Computed properties of Au2MnZrSe4 (Fmm2)

This crystal was built from Cu2MnZrS4 (I-42m) by replacing S by Se, then replacing Cu by Au.

How was it computed?
PBEsol: plane-wave DFT, gave the structure
HSE06: hybrid DFT, relaxed for itself

Computing times, on virtual CPUs of a shared AMD EPYC server
Method | k-points | One run
PBEsol | 4×4×3 | 76 s on 2 CPUs
r2SCAN | 4×4×3 | 79 s on 2 CPUs
HISS | 3×3×2 | 92 s on 6 CPUs
HSE06 | 3×3×2 | 94 s on 6 CPUs
PBEsol+DMFT (w2dynamics) | 6×6×6 | not given
One run is the wall time to compute the 16-atom cell from scratch, at fixed geometry with those k-points, plus any analysis of its bands, orbitals and charges, which differs between methods. Semilocal runs correct the energies, forces and stresses of HISS and HSE06 for a coarse k-mesh, and a single run's time leaves them out. DMFT's k-points and times are for primitive cells, which can have fewer atoms, and one run covers its bands and all the iterations of its loop.

A machine-learned potential finds that this structure, once disturbed, distorts and gains at least 109 meV per atom. The relaxed crystal lies within 0.1 Å of the higher symmetry I-42m. In a test of crystals so near a higher symmetry, about one in twenty had stopped over 1 meV per atom short of its minimum. The formation energy's elemental references include antiferromagnetic fcc Mn. The HSE06 k-mesh is coarse, which can put its gap about 0.05 eV off. Bulk Au2MnZrSe4 was computed with one antiparallel order, which can lower its symmetry. At its relaxed geometry under PBEsol, the parallel order ends about 20 meV per magnetic atom higher, and no other order was tried.

Where are the atoms?
The crystal is orthorhombic (Fmm2). Its 16-atom cell in fractional coordinates:
a, b, c = 7.091, 7.091, 8.426 Å; α, β, γ = 90°, 90°, 72.73°
Se 0.8763 0.3649 0
Se 0.3797 0.3797 0.2555
Se 0.3649 0.8763 0
Se 0.8797 0.8797 0.2445
Se 0.3763 0.8649 0.5
Se 0.8797 0.8797 0.7555
Se 0.8649 0.3763 0.5
Se 0.3797 0.3797 0.7445
Mn 0.9997 0.9997 0
Mn 0.4997 0.4997 0.5
Au 0.9998 0.4998 0.25
Au 0.4998 0.9998 0.25
Au 0.4998 0.9998 0.75
Au 0.9998 0.4998 0.75
Zr 0.4999 0.4999 0
Zr 0.9999 0.9999 0.5

What does the calculation predict?
Property | Method and value
Band gap (eV) | PBEsol gives 0.50, HSE06 gives 1.58
Formation energy (eV/atom) | PBEsol gives −0.355, HSE06 gives −0.670
Volume per atom (Å³) | PBEsol gives 25.29, HSE06 gives 26.73
Harmonic-mean electron mass (m_e) | PBEsol gives 0.263

In PBEsol the gap is indirect; the valence edge is mainly Se p and Mn d; the conduction edge is mainly Au s and Zr d. Dynamical mean-field theory (PBEsol+DMFT in w2dynamics; U = 6 eV and J = 0.76 eV on Mn d; a static U of 3 eV on Se p) describes the paramagnet at 600 K. Such results depend on U and J, and a gap is typically 0.6 eV off. The paramagnet is an insulator, whose states are 8% Mn d just below the gap and 2% just above. It has a gap of about 1.1 eV and unscreened d moments of up to 4.7 μB.

What is known of its stability?
At 0 K, PBEsol finds it unstable, with imaginary vibration at the zone centre (down to 33i cm⁻¹).